Relaxed structures: CaCoPdGe2

One point defect at a time was put into CaCoPdGe2: Pd-on-Co antisite; Ge vacancy; Pd vacancy. The perfect cell has 25 atoms. Its lattice was held, and the atoms relaxed.

A neutral Pd-on-Co antisite in CaCoPdGe2 (I-4m2), 25-atom cell, spin-polarized, relaxed in r2SCAN:
{"group": "I-4", "cell": {"a": 9.3, "c": 10.179}, "sites": [["Ca", "2c", 0, 0.5, 0.25], ["Ca", "8g", 0.0983, 0.8015, 0.7507], ["Co", "8g", 0.0951, 0.2994, 0.5004], ["Ge", "4f", 0, 0.5, 0.6247], ["Ge", "8g", 0.103, 0.7998, 0.3772], ["Ge", "8g", 0.1071, 0.7865, 0.1278], ["Pd", "2a", 0, 0, 0], ["Pd", "2b", 0, 0, 0.5], ["Pd", "8g", 0.0978, 0.2971, 0.9992]]}

A neutral Pd-on-Co antisite in CaCoPdGe2 (I-4m2), 25-atom cell, spin-polarized, relaxed in PBEsol:
{"group": "I-4", "cell": {"a": 9.107, "c": 10.282}, "sites": [["Ca", "2c", 0, 0.5, 0.25], ["Ca", "8g", 0.0975, 0.8014, 0.7508], ["Co", "8g", 0.0964, 0.299, 0.501], ["Ge", "4f", 0, 0.5, 0.6261], ["Ge", "8g", 0.1019, 0.7992, 0.3755], ["Ge", "8g", 0.107, 0.7861, 0.1297], ["Pd", "2a", 0, 0, 0], ["Pd", "2b", 0, 0, 0.5], ["Pd", "8g", 0.0985, 0.2983, 0.9989]]}

A neutral Ge vacancy in CaCoPdGe2 (I-4m2), 25-atom cell, spin-polarized, relaxed in r2SCAN:
24
Lattice="2.0797 6.239 -5.0897 -2.0797 -6.239 -5.0897 -6.239 2.0797 5.0897" pbc="T T T"
Co -2.135 -0.164 -7.693
Ge -0.032 0.18 -6.684
Pd -0.009 3.837 -6.333
Ca -2.085 -2.164 -5.089
Ca -2.132 2.019 -5.125
Ca 2.016 6.111 -5.138
Ge -0.034 4.014 -3.9
Ge -4.186 -0.042 -3.838
Ge -3.912 -4.275 -3.57
Ge -4.437 4.069 -3.57
Pd -2.05 -0.107 -2.665
Co -4.307 -2.103 -2.619
Pd -6.28 -0.039 -2.554
Co -4.133 1.976 -2.568
Co -0.012 1.983 -2.576
Pd -2.131 4.055 -2.592
Ge -6.333 -2.148 -1.275
Ge -2.056 1.948 -1.33
Ge -2.059 6.16 -1.337
Ca -4.123 -0.099 -0.062
Ca -4.145 4.063 -0.069
Ge -6.207 2.086 1.148
Co -6.141 0.018 2.418
Pd -4.134 2.016 2.478

A neutral Ge vacancy in CaCoPdGe2 (I-4m2), 25-atom cell, spin-polarized, relaxed in PBEsol:
24
Lattice="2.0363 6.1089 -5.1412 -2.0363 -6.1089 -5.1412 -6.1089 2.0363 5.1412" pbc="T T T"
Co -2.118 -0.169 -7.808
Ge -0.061 0.291 -6.74
Pd 0.015 3.468 -6.552
Ca -2.038 -2.113 -5.16
Ca -2.151 1.978 -5.13
Ge -0.036 3.919 -4.087
Ge -4.103 -0.052 -3.88
Ge -3.645 -4.101 -3.407
Ge -4.52 4.029 -3.406
Pd -2.082 3.958 -2.672
Co -4.237 -1.993 -2.607
Pd -2.008 -0.197 -2.623
Pd -6.204 0.027 -2.611
Co -4.064 1.891 -2.565
Co 0 1.979 -2.649
Ge -2.004 1.897 -1.376
Ge -2.019 6.031 -1.357
Ge -6.195 -2.052 -1.311
Ca -4.059 -0.104 -0.084
Ca -0.062 -0.108 -0.093
Ca -3.981 3.939 -0.024
Ge -6.088 2.025 1.171
Co -5.939 0.037 2.428
Pd -4.013 2.009 2.489

A neutral Pd vacancy in CaCoPdGe2 (I-4m2), 25-atom cell, spin-polarized, relaxed in r2SCAN:
{"group": "I-4", "cell": {"a": 9.3, "c": 10.179}, "sites": [["Ca", "2a", 0, 0, 0], ["Ca", "8g", 0.1023, 0.2997, 0.4996], ["Co", "2d", 0, 0.5, 0.75], ["Co", "8g", 0.1045, 0.8074, 0.2478], ["Ge", "4e", 0, 0, 0.3721], ["Ge", "8g", 0.088, 0.325, 0.1533], ["Ge", "8g", 0.096, 0.3031, 0.8768], ["Pd", "8g", 0.1056, 0.8007, 0.752]]}

A neutral Pd vacancy in CaCoPdGe2 (I-4m2), 25-atom cell, spin-polarized, relaxed in PBEsol:
{"group": "I-4", "cell": {"a": 9.107, "c": 10.282}, "sites": [["Ca", "2a", 0, 0, 0], ["Ca", "8g", 0.1036, 0.2988, 0.5009], ["Co", "2d", 0, 0.5, 0.75], ["Co", "8g", 0.1022, 0.8105, 0.2468], ["Ge", "4e", 0, 0, 0.3741], ["Ge", "8g", 0.0846, 0.3357, 0.1554], ["Ge", "8g", 0.095, 0.3024, 0.8792], ["Pd", "8g", 0.1091, 0.7998, 0.7529]]}
